Relaxed structures: V4NiGaC2

In V4NiGaC2, one Ga atom in 4 was replaced by Al, Si or Sn. All runs used one cell of 32 atoms, in which the atoms and the lattice relaxed.

Al substituting for Ga in V4NiGaC2 (P-6m2), 1 in 4, relaxed in r2SCAN (VASP):
{"group": "P-6m2", "cell": {"a": 5.758, "c": 12.585}, "sites": [["Al", "1b", 0, 0, 0.5], ["C", "2i", "2/3", "1/3", 0.2413], ["C", "6n", 0.1668, 0.3335, 0.2417], ["Ga", "3k", 0.5004, 0.0008, 0.5], ["Ni", "1c", "1/3", "2/3", 0], ["Ni", "3j", 0.3328, 0.1664, 0], ["V", "2g", 0, 0, 0.1523], ["V", "2h", "1/3", "2/3", 0.3317], ["V", "6n", 0.0002, 0.5001, 0.1521], ["V", "6n", 0.3339, 0.167, 0.3311]]}

Al substituting for Ga in V4NiGaC2 (P-6m2), 1 in 4, relaxed in PBEsol (VASP):
{"group": "P-6m2", "cell": {"a": 5.727, "c": 12.523}, "sites": [["Al", "1b", 0, 0, 0.5], ["C", "2i", "2/3", "1/3", 0.2414], ["C", "6n", 0.1668, 0.3336, 0.2418], ["Ga", "3k", 0.5005, 0.0011, 0.5], ["Ni", "1c", "1/3", "2/3", 0], ["Ni", "3j", 0.3328, 0.1664, 0], ["V", "2g", 0, 0, 0.1528], ["V", "2h", "1/3", "2/3", 0.3314], ["V", "6n", 0.0003, 0.5001, 0.1526], ["V", "6n", 0.334, 0.167, 0.3307]]}

Si substituting for Ga in V4NiGaC2 (P-6m2), 1 in 4, relaxed in r2SCAN (VASP):
{"group": "P-6m2", "cell": {"a": 5.769, "c": 12.448}, "sites": [["C", "2i", "2/3", "1/3", 0.2444], ["C", "6n", 0.1664, 0.3328, 0.2428], ["Ga", "3k", 0.0046, 0.5023, 0.5], ["Ni", "1c", "1/3", "2/3", 0], ["Ni", "3j", 0.336, 0.168, 0], ["Si", "1b", 0, 0, 0.5], ["V", "2g", 0, 0, 0.1529], ["V", "2h", "1/3", "2/3", 0.3323], ["V", "6n", 0.3306, 0.1653, 0.3348], ["V", "6n", 0.5005, 0.0009, 0.1537]]}

Si substituting for Ga in V4NiGaC2 (P-6m2), 1 in 4, relaxed in PBEsol (VASP):
{"group": "P-6m2", "cell": {"a": 5.736, "c": 12.392}, "sites": [["C", "2i", "2/3", "1/3", 0.2446], ["C", "6n", 0.1664, 0.3328, 0.243], ["Ga", "3k", 0.0039, 0.502, 0.5], ["Ni", "1c", "1/3", "2/3", 0], ["Ni", "3j", 0.3359, 0.168, 0], ["Si", "1b", 0, 0, 0.5], ["V", "2g", 0, 0, 0.1535], ["V", "2h", "1/3", "2/3", 0.3321], ["V", "6n", 0.3306, 0.1653, 0.3344], ["V", "6n", 0.5005, 0.0009, 0.1542]]}

Sn substituting for Ga in V4NiGaC2 (P-6m2), 1 in 4, relaxed in r2SCAN (VASP):
{"group": "P-6m2", "cell": {"a": 5.797, "c": 12.604}, "sites": [["C", "2i", "2/3", "1/3", 0.2386], ["C", "6n", 0.1669, 0.3338, 0.24], ["Ga", "3k", 0.5009, 0.0017, 0.5], ["Ni", "1c", "1/3", "2/3", 0], ["Ni", "3j", 0.3322, 0.1661, 0], ["Sn", "1b", 0, 0, 0.5], ["V", "2g", 0, 0, 0.1515], ["V", "2h", "1/3", "2/3", 0.3302], ["V", "6n", 0.0011, 0.5005, 0.1512], ["V", "6n", 0.3364, 0.1682, 0.3281]]}

Sn substituting for Ga in V4NiGaC2 (P-6m2), 1 in 4, relaxed in PBEsol (VASP):
{"group": "P-6m2", "cell": {"a": 5.764, "c": 12.539}, "sites": [["C", "2i", "2/3", "1/3", 0.2388], ["C", "6n", 0.1669, 0.3338, 0.2402], ["Ga", "3k", 0.5007, 0.0013, 0.5], ["Ni", "1c", "1/3", "2/3", 0], ["Ni", "3j", 0.3321, 0.1661, 0], ["Sn", "1b", 0, 0, 0.5], ["V", "2g", 0, 0, 0.1521], ["V", "2h", "1/3", "2/3", 0.3299], ["V", "6n", 0.0011, 0.5005, 0.1518], ["V", "6n", 0.3363, 0.1681, 0.3279]]}
